Orthorhombic MnFeCo20Cu2 from first principles

MnFeCo20Cu2 was modelled from FeCo10Ni (Pmm2; itself made from Co by substitution) by replacing 50% of the Fe by Mn in an ordered pattern, then replacing Ni by Cu.

PBEsol: plane-wave DFT, gave the structure
HSE06: hybrid DFT, at the PBEsol geometry
SevenNet-0: machine-learned potential, relaxed for itself

Computing times, on virtual CPUs of a shared AMD EPYC server
Method | k-points | One run
PBEsol | 7×7×3 | 2.8 min on 4 CPUs
r2SCAN | 7×7×3 | 94 s on 8 CPUs
HSE06 | 7×7×3 | 9.2 min on 16 CPUs
SevenNet-0 | n/a | 1 s on 1 CPU
One run is the wall time to compute the 24-atom cell from scratch, at fixed geometry with those k-points, plus any analysis of its bands, orbitals and charges, which differs between methods.

The formation energy's elemental references include antiferromagnetic fcc Mn. HSE06 tends to make a metal's bands too wide and its moments too large, so a GGA is often nearer to measurement. The spins were started parallel, and another order may lie lower.

{"space_group": "Amm2 (No. 38)", "abc_angstrom": [11.938, 4.93, 8.541], "angles": [90, 90, 90], "sites": [["Mn", "2b", 0.5, 0, 0.4167], ["Fe", "2b", 0.5, 0, 0.9154], ["Co", "4c", 0.3334, 0, 0.5841], ["Co", "4c", 0.3326, 0, 0.0839], ["Co", "8f", 0.1687, 0.2504, 0.1667], ["Co", "2a", 0, 0, 0.5825], ["Co", "2a", 0, 0, 0.0827], ["Co", "4e", 0.5, 0.2513, 0.1659], ["Co", "8f", 0.3335, 0.2501, 0.3338], ["Co", "4c", 0.1695, 0, 0.4166], ["Co", "4c", 0.1709, 0, 0.9169], ["Cu", "4d", 0, 0.2507, 0.333]]}

At 0 K, SevenNet-0 finds no imaginary vibration at the zone centre. In PBEsol it is unstable against its elements.

Formation energy (eV/atom): SevenNet-0 gives 0.032
Spin moment per atom (μB): HSE06 gives 1.78
Volume per atom (Å³): SevenNet-0 gives 10.95
Bulk modulus (GPa): SevenNet-0 gives 146